Orthorhombic TiV5Pd3 from first principles

TiV5Pd3 was modelled from Ti2Pd (I4/mmm) by replacing 83.3% of the Ti by V in an ordered pattern.

The geometry is from r2SCAN (our DFT code, 500 eV cutoff) under symmetry constraints. Single-point runs followed with the hybrid HSE06 (our DFT code). Values from PBEsol (our DFT code) and the machine-learned potential MACE-MPA-0 follow a separate relaxation.

Computing times, on virtual CPUs of a shared Intel Xeon server
Method | k-points | One run
r2SCAN (our DFT code) | 8×8×8 | 2.7 min on 2 CPUs
r2SCAN (VASP) | 8×8×8 | not given
PBEsol (our DFT code) | 8×8×8 | 2.7 min on 1 CPU
HSE06 (our DFT code) | 8×8×8 | 3.7 min on 12 CPUs
HSEsol (our DFT code) | 8×8×8 | 3.2 min on 12 CPUs
MACE-MPA-0 | n/a | under 1 s on 1 CPU
One run is the wall time to compute the 9-atom cell from scratch, at fixed geometry with those k-points, plus any analysis of its bands, orbitals and charges, which differs between methods.

HSE06 tends to make a metal's bands too wide and its moments too large, so a GGA is often nearer to measurement. The density of states is a broadened average over interpolated bands, and can be 20% or more from the value at the Fermi level itself.

data_TiV5Pd3
_symmetry_space_group_name_H-M 'Fmm2'
_symmetry_Int_Tables_number 42
_cell_length_a 4.337
_cell_length_b 12.952
_cell_length_c 9.141
_cell_angle_alpha 90
_cell_angle_beta 90
_cell_angle_gamma 90
loop_
_atom_site_label
_atom_site_fract_x
_atom_site_fract_y
_atom_site_fract_z
V1 0 0 0.6772
V2 0 0.171 0.1757
V3 0 0.3361 0.3169
Ti1 0 0 0.3366
Pd1 0 0 0.0073
Pd2 0 0.1713 0.4969

At 0 K, MACE-MPA-0 finds no imaginary vibration in a supercell of 72 atoms. Its r2SCAN energy of mixing from Ti2Pd and V2Pd in the I4/mmm structure is +10 meV/atom.

Method | Formation energy (eV/atom) | Volume per atom (Å³) | Bulk modulus (GPa) | Density of states within 0.4 eV of E_F (states/eV per atom)
r2SCAN | −0.096 | 14.26 | n/a | 1.37
HSE06 | n/a | n/a | n/a | 0.91
PBEsol | −0.099 | 13.97 | n/a | 1.45
MACE-MPA-0 | −0.120 | 14.49 | 146 | n/a

It has no band gap in r2SCAN, and the states at the Fermi level are mainly V d. It has none in HSE06 or HSEsol either.